Relaxed structures: PbSi2S

In PbSi2S at 1.5 GPa, every Pb atom was replaced by Ge or Sn. Each began in the structure of PbSi2S, and the atoms and the lattice relaxed at 1.5 GPa within its symmetry.

PbSi2S (Cm), at 1.5 GPa, relaxed in rev-vdW-DF2 (VASP):
{"group": "Cm", "cell": {"a": 15.958, "b": 3.253, "c": 11.34, "beta": 117.44}, "sites": [["Pb", "2a", 0.0466, 0.5, 0.0613], ["Pb", "2a", 0.2158, 0, 0.3406], ["Pb", "2a", 0.3748, 0, 0.7541], ["S", "2a", 0.0761, 0, 0.7956], ["S", "2a", 0.1593, 0.5, 0.5922], ["S", "2a", 0.4761, 0.5, 0.2969], ["Si", "2a", 0.071, 0, 0.5998], ["Si", "2a", 0.1873, 0.5, 0.9365], ["Si", "2a", 0.2458, 0, 0.1167], ["Si", "2a", 0.3356, 0.5, 0.9357], ["Si", "2a", 0.3998, 0, 0.1351], ["Si", "2a", 0.4117, 0.5, 0.4355]]}

GeSi2S (Cm), at 1.5 GPa, relaxed in rev-vdW-DF2 (VASP):
{"group": "Cm", "cell": {"a": 13.858, "b": 3.501, "c": 12.054, "beta": 120.42}, "sites": [["Ge", "2a", 0.088, 0.5, 0.038], ["Ge", "2a", 0.282, 0, 0.3916], ["Ge", "2a", 0.3858, 0, 0.8563], ["S", "2a", 0.0432, 0, 0.7421], ["S", "2a", 0.1878, 0.5, 0.606], ["S", "2a", 0.4773, 0.5, 0.2698], ["Si", "2a", 0.0812, 0, 0.5803], ["Si", "2a", 0.1418, 0.5, 0.8781], ["Si", "2a", 0.2115, 0, 0.161], ["Si", "2a", 0.3324, 0.5, 0.9599], ["Si", "2a", 0.3635, 0, 0.1196], ["Si", "2a", 0.4054, 0.5, 0.3974]]}

SnSi2S (Cm), at 1.5 GPa, relaxed in rev-vdW-DF2 (VASP):
{"group": "Cm", "cell": {"a": 15.662, "b": 3.236, "c": 11.409, "beta": 118.32}, "sites": [["S", "2a", 0.0672, 0, 0.7892], ["S", "2a", 0.1576, 0.5, 0.5929], ["S", "2a", 0.482, 0.5, 0.2953], ["Si", "2a", 0.068, 0, 0.5993], ["Si", "2a", 0.1764, 0.5, 0.936], ["Si", "2a", 0.2474, 0, 0.1171], ["Si", "2a", 0.3272, 0.5, 0.9338], ["Si", "2a", 0.4052, 0, 0.1329], ["Si", "2a", 0.4088, 0.5, 0.422], ["Sn", "2a", 0.0475, 0.5, 0.0596], ["Sn", "2a", 0.2385, 0, 0.3485], ["Sn", "2a", 0.3742, 0, 0.7736]]}
